Mg2Cd6Se4TeS3 (Cm)

Mg2Cd6Se4TeS3 was built from MgCd3Se2Te2 (Pm; itself made from CdSe by substitution) by replacing 75% of the Te by S in an ordered pattern.

Method
GPAW relaxed the cell in PBEsol, with GPAW's PBE PAW data sets, plane waves to 550 eV, Gaussian smearing of 0.02 eV. That geometry also served for the hybrid HSE06@PBE (GPAW).

Computing times, on virtual CPUs of a shared server
Method | k-points | One run
PBEsol (GPAW) | 4×4×4 | 3.3 min on 8 CPUs
LAK (VASP) | 4×4×4 | not given
HSE06@PBE (GPAW) | 2×2×2 | 2.7 min on 4 CPUs
One run is the wall time to compute the 16-atom cell from scratch, at fixed geometry with those k-points, plus any analysis of its bands, orbitals and charges, which differs between methods.

Spin-orbit coupling is left out of the properties listed below, though the crystal holds Te. The formation energy's elemental references include the S8 molecule.

Properties
Band gap (eV): PBEsol gives 0.97, HSE06@PBE gives 1.90
Formation energy (eV/atom): PBEsol gives −0.729
Volume per atom (Å³): PBEsol gives 26.85

In PBEsol the gap is direct in this ordered cell; the conduction edge is mainly Cd s and Se s. Local-orbital PBE in the program CP2K has no result, as its relaxation didn't settle in 14 steps.

Stability
At 0 K, the machine-learned potential MACE-MPA-0+D3(BJ) finds no imaginary vibration at the zone centre.

Structure
The crystal is monoclinic (Cm). Its primitive cell in POSCAR format:
Mg2Cd6Se4TeS3
1.0
-6.9033 -4.2354 0.0093
6.9033 -4.2354 -0.0093
-0.0098 4.2354 7.3471
Mg Se Cd S Te
2 4 6 3 1
Direct
0.0725 0.0938 0.1663
0.6044 0.5938 0.1982
0.7655 0.391 0.6595
0.2685 0.894 0.6595
0.2643 0.9101 0.1744
0.7766 0.3925 0.1691
0.6698 0.161 0.8308
0.1582 0.6806 0.8388
0.5854 0.5925 0.6552
0.0628 0.0698 0.6552
0.669 0.1512 0.3289
0.1777 0.6599 0.3289
0.8577 0.9795 0.8373
0.8537 0.9695 0.3255
0.356 0.4718 0.3255
0.3613 0.4855 0.8468